Relaxed structures: SrLa4Pt4

Films of SrLa4Pt4 with (100) faces were cut to different thicknesses. Each has the bulk's composition, and bare surfaces. Indices refer to the conventional cell of the ordered crystal (I4/m). The in-plane lattice was held at the bulk's, and all atoms relaxed.

SrLa4Pt4 (I4/m), relaxed in PBEsol:
{"group": "I4/m", "cell": {"a": 9.526, "c": 5.855}, "sites": [["La", "8h", 0.1087, 0.6805, 0.5], ["Pt", "8h", 0.1107, 0.6935, 0], ["Sr", "2a", 0, 0, 0]]}

SrLa4Pt4 (I4/m), relaxed in r2SCAN+D3(BJ):
{"group": "I4/m", "cell": {"a": 9.579, "c": 5.902}, "sites": [["La", "8h", 0.1084, 0.6822, 0.5], ["Pt", "8h", 0.1096, 0.6942, 0], ["Sr", "2a", 0, 0, 0]]}

The (100) surface of SrLa4Pt4 (I4/m), 4.8 Å film, relaxed in r2SCAN:
9
Lattice="9.6641 0 0 0 5.9301 0 0 0 16.6868" pbc="T T F"
Pt 0.775 0 6.402
La 0.684 2.965 6.528
La 7.896 0 7.636
Pt 7.716 2.965 7.643
Sr 4.832 2.965 8.343
Pt 1.948 2.965 9.044
La 1.768 0 9.051
La 8.98 2.965 10.159
Pt 8.889 0 10.285

The (100) surface of SrLa4Pt4 (I4/m), 4.8 Å film, relaxed in PBEsol:
9
Lattice="9.5262 0 0 0 5.8553 0 0 0 16.6868" pbc="T T F"
Pt 0.873 0 6.468
La 0.753 2.928 6.578
La 7.814 0 7.554
Pt 7.618 2.928 7.569
Sr 4.763 2.928 8.343
La 1.712 0 9.133
Pt 1.908 2.928 9.118
La 8.773 2.928 10.108
Pt 8.654 0 10.218

The (100) surface of SrLa4Pt4 (I4/m), 9.5 Å film, relaxed in r2SCAN:
18
Lattice="9.6641 0 0 0 5.9301 0 0 0 21.4499" pbc="T T F"
Pt 1.054 0 6.581
La 0.851 2.965 6.649
Pt 7.766 2.965 7.339
La 8.024 0 7.409
Sr 4.812 2.965 8.304
Pt 1.879 2.965 9.306
La 1.772 0 9.372
La 8.602 2.965 10.077
Pt 8.652 0 10.256
Pt 5.845 2.965 11.194
La 5.894 0 11.373
Pt 2.953 0 12.144
La 3.06 2.965 12.078
Sr 0.02 0 13.146
La 6.472 2.965 14.041
Pt 6.73 0 14.111
La 3.981 0 14.801
Pt 3.778 2.965 14.869

The (100) surface of SrLa4Pt4 (I4/m), 9.5 Å film, relaxed in PBEsol:
18
Lattice="9.5262 0 0 0 5.8553 0 0 0 21.4499" pbc="T T F"
Pt 1.052 0 6.636
La 0.849 2.928 6.69
Pt 7.659 2.928 7.387
La 7.91 0 7.461
Sr 4.742 2.928 8.329
Pt 1.854 2.928 9.333
La 1.758 0 9.389
La 8.491 2.928 10.099
Pt 8.531 0 10.271
Pt 5.758 2.928 11.178
La 5.799 0 11.351
Pt 2.909 0 12.117
La 3.005 2.928 12.061
Sr 0.021 0 13.121
La 6.38 2.928 13.989
Pt 6.631 0 14.063
La 3.914 0 14.76
Pt 3.711 2.928 14.814

The (100) surface of SrLa4Pt4 (I4/m), 14.3 Å film, relaxed in r2SCAN:
27
Lattice="9.6641 0 0 0 5.9301 0 0 0 26.213" pbc="T T F"
Pt 1.02 0 6.505
La 0.86 2.965 6.597
La 7.995 0 7.338
Pt 7.761 2.965 7.27
Sr 4.842 2.965 8.353
La 1.739 0 9.298
Pt 1.871 2.965 9.263
La 8.584 2.965 10.007
Pt 8.603 0 10.172
Pt 5.887 2.965 11.253
La 5.874 0 11.387
Pt 2.952 0 12.024
La 3.078 2.965 12.03
Sr 0 0 13.107
Pt 6.712 0 14.189
La 6.586 2.965 14.183
La 3.79 0 14.826
Pt 3.777 2.965 14.96
Pt 1.061 0 16.041
La 1.08 2.965 16.206
La 7.926 0 16.915
Pt 7.793 2.965 16.95
Sr 4.822 2.965 17.86
La 1.669 0 18.875
Pt 1.903 2.965 18.943
La 8.804 2.965 19.616
Pt 8.644 0 19.708

The (100) surface of SrLa4Pt4 (I4/m), 14.3 Å film, relaxed in PBEsol:
27
Lattice="9.5262 0 0 0 5.8553 0 0 0 26.213" pbc="T T F"
Pt 1.016 0 6.593
La 0.857 2.928 6.675
Pt 7.651 2.928 7.347
La 7.877 0 7.414
Sr 4.773 2.928 8.417
La 1.722 0 9.349
Pt 1.846 2.928 9.328
La 8.471 2.928 10.058
Pt 8.478 0 10.213
Pt 5.799 2.928 11.274
La 5.782 0 11.398
Pt 2.908 0 12.042
La 3.021 2.928 12.059
Sr 0 0 13.107
Pt 6.618 0 14.171
La 6.505 2.928 14.154
La 3.744 0 14.815
Pt 3.727 2.928 14.939
Pt 1.049 0 16
La 1.055 2.928 16.155
La 7.804 0 16.864
Pt 7.68 2.928 16.885
Sr 4.753 2.928 17.796
La 1.649 0 18.799
Pt 1.875 2.928 18.866
La 8.669 2.928 19.538
Pt 8.511 0 19.62

The (100) surface of SrLa4Pt4 (I4/m), 19.1 Å film, relaxed in r2SCAN:
36
Lattice="9.6641 0 0 0 5.9301 0 0 0 30.9761" pbc="T T F"
Pt 1.018 0 6.469
La 0.853 2.965 6.563
La 7.998 0 7.32
Pt 7.762 2.965 7.25
Sr 4.84 2.965 8.307
Pt 1.876 2.965 9.224
La 1.743 0 9.26
La 8.594 2.965 9.986
Pt 8.618 0 10.155
Pt 5.884 2.965 11.203
La 5.878 0 11.328
Pt 2.953 0 11.974
La 3.077 2.965 11.989
Sr 0.012 0 13.104
Pt 6.695 0 14.137
La 6.554 2.965 14.138
La 3.759 0 14.772
Pt 3.748 2.965 14.916
Pt 1.085 0 16.06
La 1.073 2.965 16.204
La 7.942 0 16.839
Pt 7.801 2.965 16.839
Sr 4.82 2.965 17.872
La 1.755 0 18.988
Pt 1.879 2.965 19.002
La 8.618 2.965 19.648
Pt 8.612 0 19.773
Pt 5.878 2.965 20.821
La 5.902 0 20.99
La 3.089 2.965 21.716
Pt 2.956 0 21.752
Sr 9.656 0 22.67
Pt 6.734 0 23.726
La 6.498 2.965 23.656
La 3.979 0 24.413
Pt 3.814 2.965 24.507

The (100) surface of SrLa4Pt4 (I4/m), 19.1 Å film, relaxed in PBEsol:
36
Lattice="9.5262 0 0 0 5.8553 0 0 0 30.9761" pbc="T T F"
Pt 1.018 0 6.589
La 0.852 2.928 6.675
La 7.884 0 7.431
Pt 7.655 2.928 7.362
Sr 4.773 2.928 8.404
La 1.729 0 9.343
Pt 1.853 2.928 9.321
La 8.485 2.928 10.072
Pt 8.496 0 10.23
Pt 5.799 2.928 11.257
La 5.787 0 11.375
Pt 2.91 0 12.026
La 3.022 2.928 12.049
Sr 0.012 0 13.14
La 6.474 2.928 14.142
Pt 6.603 0 14.156
La 3.717 0 14.795
Pt 3.695 2.928 14.925
Pt 1.068 0 16.051
La 1.046 2.928 16.181
La 7.816 0 16.834
Pt 7.687 2.928 16.82
Sr 4.751 2.928 17.837
La 1.741 0 18.927
Pt 1.853 2.928 18.95
La 8.503 2.928 19.601
Pt 8.49 0 19.719
Pt 5.793 2.928 20.746
La 5.804 0 20.905
La 3.034 2.928 21.633
Pt 2.91 0 21.655
Sr 9.516 0 22.572
La 6.405 2.928 23.545
Pt 6.635 0 23.615
La 3.911 0 24.301
Pt 3.745 2.928 24.387

The (100) surface of SrLa4Pt4 (I4/m), 19.1 Å film, relaxed in r2SCAN+D3(BJ):
36
Lattice="9.5794 0 0 0 5.9023 0 0 0 30.9761" pbc="T T F"
Pt 1.018 0 6.507
La 0.856 2.951 6.599
Pt 7.688 2.951 7.296
La 7.911 0 7.364
Sr 4.797 2.951 8.336
La 1.749 0 9.291
Pt 1.866 2.951 9.269
La 8.525 2.951 10.037
Pt 8.549 0 10.194
Pt 5.82 2.951 11.223
La 5.818 0 11.341
Pt 2.918 0 12.008
La 3.024 2.951 12.03
Sr 0.011 0 13.12
Pt 6.648 0 14.142
La 6.524 2.951 14.13
La 3.739 0 14.801
Pt 3.726 2.951 14.929
Pt 1.064 0 16.047
La 1.051 2.951 16.176
La 7.846 0 16.846
Pt 7.721 2.951 16.834
Sr 4.778 2.951 17.856
La 1.766 0 18.946
Pt 1.872 2.951 18.968
La 8.551 2.951 19.635
Pt 8.549 0 19.753
Pt 5.82 2.951 20.782
La 5.844 0 20.939
Pt 2.924 0 21.708
La 3.041 2.951 21.685
Sr 9.572 0 22.64
La 6.458 2.951 23.612
Pt 6.681 0 23.68
La 3.934 0 24.378
Pt 3.771 2.951 24.469
